Relaxed structures: Ca3Ni7Zn2

In Ca3Ni7Zn2, one Zn atom in 6 was replaced by Cu or In. All runs used one cell of 36 atoms, in which the atoms and the lattice relaxed.

Ca3Ni7Zn2 (C2/m), relaxed in r2SCAN:
{"group": "C2/m", "cell": {"a": 8.785, "b": 5.071, "c": 8.473, "beta": 110.19}, "sites": [["Ca", "2a", 0, 0, 0], ["Ca", "4i", 0.1405, 0, 0.4215], ["Ni", "2d", 0, 0.5, 0.5], ["Ni", "4i", 0.0806, 0.5, 0.2467], ["Ni", "8j", 0.1669, 0.2523, 0.7532], ["Zn", "4i", 0.1672, 0.5, 0.0015]]}

Ca3Ni7Zn2 (C2/m), relaxed in PBEsol:
{"group": "C2/m", "cell": {"a": 8.727, "b": 5.038, "c": 8.431, "beta": 110.16}, "sites": [["Ca", "2a", 0, 0, 0], ["Ca", "4i", 0.1405, 0, 0.4216], ["Ni", "2d", 0, 0.5, 0.5], ["Ni", "4i", 0.0814, 0.5, 0.2475], ["Ni", "8j", 0.1669, 0.2516, 0.7524], ["Zn", "4i", 0.167, 0.5, 0.0011]]}

Ca3Ni7Zn2 (C2/m), relaxed in r2SCAN+rVV10:
{"group": "C2/m", "cell": {"a": 8.743, "b": 5.047, "c": 8.442, "beta": 110.16}, "sites": [["Ca", "2a", 0, 0, 0], ["Ca", "4i", 0.1405, 0, 0.4215], ["Ni", "2d", 0, 0.5, 0.5], ["Ni", "4i", 0.0809, 0.5, 0.2469], ["Ni", "8j", 0.167, 0.252, 0.753], ["Zn", "4i", 0.1671, 0.5, 0.0012]]}

Ca3Ni7Zn2 (C2/m), relaxed in HSE06:
{"group": "C2/m", "cell": {"a": 8.883, "b": 5.128, "c": 8.474, "beta": 110.48}, "sites": [["Ca", "2a", 0, 0, 0], ["Ca", "4i", 0.1401, 0, 0.4204], ["Ni", "2d", 0, 0.5, 0.5], ["Ni", "4i", 0.0804, 0.5, 0.2464], ["Ni", "8j", 0.1671, 0.2527, 0.7537], ["Zn", "4i", 0.1671, 0.5, 0.0016]]}

Cu substituting for Zn in Ca3Ni7Zn2 (C2/m), 1 in 6, relaxed in r2SCAN:
36
Lattice="0 -2.9168 7.9734 7.5785 -4.3762 -0.0004 7.5785 4.3762 0.0004" pbc="T T T"
Zn 5.056 -2.919 0.01
Zn 10.105 -2.914 0.011
Ca 0.038 -0.022 0
Ca 5.015 -0.022 0
Zn 7.575 1.457 0.011
Ni 3.773 -2.178 1.971
Ni 6.327 -2.182 1.967
Ni 8.831 -2.181 1.965
Ni 11.378 -2.181 1.965
Ni 2.526 -0.02 1.973
Ni 7.577 -0.012 1.965
Ni 12.633 -0.012 1.965
Ni 6.304 2.194 1.967
Ni 8.858 2.198 1.971
Ca 7.58 -4.376 3.361
Ca 5.051 0 3.361
Ca 10.105 0.001 3.359
Ni 2.526 -1.459 3.988
Ni 7.579 -1.458 3.985
Ni 12.631 -1.458 3.985
Ca 5.05 -2.918 4.614
Ca 10.105 -2.916 4.613
Ca 7.581 1.459 4.614
Ni 6.302 -5.113 6.005
Ni 8.855 -5.113 6.007
Ni 2.526 -2.916 6.007
Ni 7.577 -2.902 6.006
Ni 12.633 -2.902 6.006
Ni 3.775 -0.736 6.007
Ni 6.329 -0.737 6.006
Ni 8.842 -0.73 6.006
Ni 11.368 -0.73 6.006
Zn 7.578 -4.376 7.96
Ca 10.105 -2.874 7.972
Zn 5.053 0 7.96
Cu 10.105 0.001 7.965

Cu substituting for Zn in Ca3Ni7Zn2 (C2/m), 1 in 6, relaxed in PBEsol:
36
Lattice="0 -2.8983 7.934 7.5306 -4.3485 -0.0004 7.5306 4.3485 0.0004" pbc="T T T"
Zn 5.022 -2.9 0.007
Zn 10.041 -2.897 0.008
Ca 0.036 -0.021 -0.001
Ca 4.984 -0.021 -0.001
Ca 10.041 0.042 -0.001
Zn 7.529 1.449 0.008
Ni 3.753 -2.166 1.967
Ni 6.283 -2.17 1.963
Ni 8.779 -2.17 1.962
Ni 11.303 -2.17 1.962
Ni 2.51 -0.016 1.968
Ni 7.529 -0.008 1.962
Ni 12.553 -0.008 1.962
Ni 6.268 2.178 1.964
Ni 8.798 2.182 1.967
Ca 7.532 -4.349 3.345
Ca 5.019 0 3.346
Ca 10.041 0.002 3.344
Ni 2.51 -1.45 3.969
Ni 7.531 -1.449 3.966
Ni 12.551 -1.449 3.966
Ca 5.018 -2.899 4.59
Ca 10.041 -2.897 4.59
Ca 7.533 1.449 4.59
Ni 6.266 -5.078 5.969
Ni 8.795 -5.078 5.971
Ni 2.51 -2.9 5.972
Ni 7.529 -2.888 5.97
Ni 12.553 -2.888 5.97
Ni 3.756 -0.73 5.971
Ni 6.285 -0.73 5.97
Ni 8.788 -0.724 5.97
Ni 11.294 -0.724 5.97
Zn 7.53 -4.348 7.924
Zn 5.021 0 7.925
Cu 10.041 0.001 7.928

Cu substituting for Zn in Ca3Ni7Zn2 (C2/m), 1 in 6, relaxed in r2SCAN+rVV10:
36
Lattice="0 -2.903 7.9451 7.5429 -4.3558 -0.0005 7.5429 4.3558 0.0005" pbc="T T T"
Zn 5.032 -2.905 0.008
Zn 10.057 -2.901 0.009
Ca 0.036 -0.021 0
Ca 4.992 -0.021 0
Zn 7.54 1.451 0.009
Ni 3.757 -2.169 1.965
Ni 6.295 -2.172 1.961
Ni 8.791 -2.172 1.96
Ni 11.323 -2.172 1.96
Ni 2.514 -0.018 1.967
Ni 7.541 -0.01 1.959
Ni 12.573 -0.01 1.959
Ni 6.276 2.183 1.962
Ni 8.814 2.187 1.966
Ca 7.544 -4.356 3.349
Ca 5.027 0 3.35
Ca 10.057 0.001 3.347
Ni 2.514 -1.452 3.974
Ni 7.543 -1.451 3.971
Ni 12.572 -1.451 3.971
Ca 5.026 -2.904 4.597
Ca 10.057 -2.902 4.597
Ca 7.545 1.452 4.598
Ni 6.274 -5.088 5.983
Ni 8.812 -5.088 5.984
Ni 2.514 -2.904 5.985
Ni 7.541 -2.89 5.983
Ni 12.573 -2.89 5.983
Ni 3.759 -0.732 5.984
Ni 6.298 -0.732 5.983
Ni 8.802 -0.726 5.983
Ni 11.313 -0.726 5.983
Zn 7.542 -4.355 7.933
Ca 10.057 -2.861 7.944
Zn 5.029 0 7.934
Cu 10.057 0.001 7.939

Cu substituting for Zn in Ca3Ni7Zn2 (C2/m), 1 in 6, relaxed in HSE06:
36
Lattice="0 -2.9487 7.9684 7.658 -4.4212 0.0007 7.658 4.4212 -0.0007" pbc="T T T"
Zn 5.108 -2.95 0.012
Zn 10.211 -2.946 0.013
Zn 7.655 1.472 0.011
Ni 3.816 -2.201 1.978
Ni 6.395 -2.203 1.961
Ni 8.92 -2.205 1.958
Ni 11.501 -2.205 1.958
Ni 2.553 -0.018 1.98
Ni 7.656 -0.015 1.959
Ni 12.766 -0.015 1.959
Ni 6.369 2.218 1.96
Ni 8.947 2.22 1.977
Ca 7.658 -4.422 3.349
Ca 5.105 0 3.348
Ca 10.211 -0.001 3.343
Ni 2.553 -1.474 3.991
Ni 7.656 -1.474 3.982
Ni 12.765 -1.474 3.982
Ca 5.102 -2.948 4.62
Ca 10.211 -2.948 4.619
Ca 7.661 1.473 4.619
Ni 6.366 -5.166 6.006
Ni 8.948 -5.168 6.009
Ni 2.553 -2.946 6.001
Ni 7.657 -2.932 6.005
Ni 12.765 -2.932 6.005
Ni 3.815 -0.747 6.009
Ni 6.397 -0.745 6.005
Ni 8.932 -0.739 5.997
Ni 11.49 -0.739 5.997
Zn 7.656 -4.421 7.954
Ca 0.046 -2.974 7.967
Ca 5.06 -2.974 7.967
Ca 10.211 -2.898 7.965
Zn 5.107 0 7.953
Cu 10.211 -0.003 7.964

In substituting for Zn in Ca3Ni7Zn2 (C2/m), 1 in 6, relaxed in r2SCAN:
36
Lattice="0 -2.9477 7.9775 7.6631 -4.4238 -0.0009 7.6631 4.4238 0.0009" pbc="T T T"
Ca 7.586 -4.377 0.01
Zn 5.088 -2.942 0.013
Ca 10.217 -0.093 0.011
Ca 5.186 0.047 0.011
Zn 2.554 1.458 0.013
Zn 7.684 1.482 0.013
Ni 3.862 -2.226 2.031
Ni 6.395 -2.205 1.961
Ni 8.918 -2.205 1.965
Ni 11.517 -2.205 1.965
Ni 2.554 0.044 2.024
Ni 7.661 -0.02 1.966
Ni 12.774 -0.02 1.966
Ni 6.377 2.219 1.961
Ni 8.91 2.198 2.032
Ca 7.661 -4.422 3.371
Ca 5.111 0.002 3.372
Ca 10.217 -0.002 3.369
Ni 2.554 -1.455 3.99
Ni 7.648 -1.483 3.968
Ni 12.787 -1.483 3.968
Ca 5.113 -2.952 4.627
Ca 10.217 -2.942 4.626
Ca 7.658 1.472 4.628
Ni 2.554 -2.858 5.947
Ni 8.859 -0.782 5.943
Ni 11.576 -0.782 5.943
Ni 6.382 -5.173 6.01
Ni 8.949 -5.155 6.011
Ni 7.655 -2.939 6.009
Ni 12.78 -2.939 6.009
Ni 3.823 -0.731 6.012
Ni 6.39 -0.749 6.011
In 10.217 0 7.945
Zn 7.661 -4.421 7.964
Zn 5.11 0.002 7.965

In substituting for Zn in Ca3Ni7Zn2 (C2/m), 1 in 6, relaxed in PBEsol:
36
Lattice="0 -2.9271 7.941 7.6099 -4.3933 -0.001 7.6099 4.3933 0.001" pbc="T T T"
Ca 7.534 -4.348 0.008
Ca 10.147 -0.092 0.005
Ca 5.149 0.046 0.009
Zn 2.537 1.448 0.009
Zn 7.63 1.472 0.009
Zn 12.663 1.472 0.009
Ni 3.838 -2.211 2.03
Ni 6.348 -2.192 1.957
Ni 8.862 -2.19 1.961
Ni 11.432 -2.19 1.961
Ni 2.537 0.044 2.024
Ni 7.606 -0.015 1.963
Ni 12.687 -0.015 1.963
Ni 6.335 2.201 1.958
Ni 8.846 2.182 2.031
Ca 10.147 -0.002 3.348
Ca 7.607 -4.39 3.356
Ca 5.077 0.003 3.357
Ni 7.595 -1.472 3.951
Ni 12.698 -1.472 3.951
Ni 2.537 -1.444 3.976
Ca 5.078 -2.931 4.604
Ca 10.147 -2.922 4.602
Ca 7.605 1.462 4.605
Ni 2.537 -2.856 5.916
Ni 8.813 -0.768 5.911
Ni 11.48 -0.768 5.911
Ni 6.34 -5.135 5.975
Ni 8.884 -5.119 5.978
Ni 7.603 -2.922 5.975
Ni 12.69 -2.922 5.975
Ni 3.799 -0.726 5.979
Ni 6.343 -0.741 5.976
Zn 7.608 -4.391 7.93
Zn 5.075 0.003 7.931
In 10.147 0 7.922

In substituting for Zn in Ca3Ni7Zn2 (C2/m), 1 in 6, relaxed in r2SCAN+rVV10:
36
Lattice="0 -2.9329 7.95 7.6257 -4.4022 -0.001 7.6257 4.4022 0.001" pbc="T T T"
Ca 7.549 -4.356 0.009
Ca 10.168 -0.092 0.009
Ca 5.16 0.046 0.01
Zn 2.542 1.451 0.011
Zn 7.647 1.475 0.011
Zn 12.689 1.475 0.011
Ni 3.845 -2.215 2.027
Ni 6.362 -2.195 1.955
Ni 8.877 -2.195 1.96
Ni 11.458 -2.195 1.96
Ni 2.542 0.045 2.02
Ni 7.623 -0.018 1.961
Ni 12.712 -0.018 1.961
Ni 6.347 2.207 1.956
Ni 8.864 2.187 2.028
Ca 7.623 -4.4 3.359
Ca 5.087 0.003 3.36
Ca 10.168 -0.002 3.355
Ni 7.611 -1.475 3.954
Ni 12.724 -1.475 3.954
Ni 2.542 -1.448 3.978
Ca 5.089 -2.937 4.611
Ca 10.168 -2.928 4.61
Ca 7.621 1.465 4.612
Ni 2.542 -2.851 5.925
Ni 8.822 -0.775 5.921
Ni 11.513 -0.775 5.921
Ni 6.352 -5.146 5.987
Ni 8.904 -5.13 5.989
Ni 7.619 -2.926 5.986
Ni 12.717 -2.926 5.986
Ni 3.806 -0.727 5.99
Ni 6.357 -0.744 5.988
Zn 7.624 -4.399 7.938
Zn 5.085 0.003 7.939
In 10.168 0 7.924

In substituting for Zn in Ca3Ni7Zn2 (C2/m), 1 in 6, relaxed in HSE06:
36
Lattice="0 -2.984 7.9592 7.7466 -4.4733 0.001 7.7466 4.4733 -0.001" pbc="T T T"
Ca 7.666 -4.424 0.015
Ca 10.329 -0.097 0.013
Ca 5.245 0.049 0.014
Zn 2.582 1.473 0.013
Zn 7.77 1.498 0.012
Zn 12.887 1.498 0.012
Ni 6.466 -2.233 1.948
Ni 6.445 2.24 1.947
Ni 3.902 -2.25 2.017
Ni 9.016 -2.228 1.955
Ni 11.642 -2.228 1.955
Ni 2.582 0.041 2.008
Ni 7.742 -0.022 1.956
Ni 12.915 -0.022 1.956
Ni 9.009 2.223 2.016
Ca 7.748 -4.476 3.361
Ca 5.163 -0.002 3.36
Ca 10.329 0.001 3.356
Ni 2.582 -1.472 3.978
Ni 7.73 -1.502 3.957
Ni 12.928 -1.502 3.957
Ca 5.171 -2.988 4.631
Ca 10.329 -2.972 4.629
Ca 7.74 1.485 4.63
Ni 2.582 -2.897 5.943
Ni 8.959 -0.789 5.938
Ni 11.699 -0.789 5.938
Ni 6.448 -5.236 6.001
Ni 9.051 -5.218 6.002
Ni 7.739 -2.97 5.998
Ni 12.918 -2.97 5.998
Ni 6.463 -0.763 6
Ni 3.86 -0.744 6.001
Zn 7.745 -4.473 7.942
Zn 5.166 0 7.941
In 10.329 -0.003 7.927
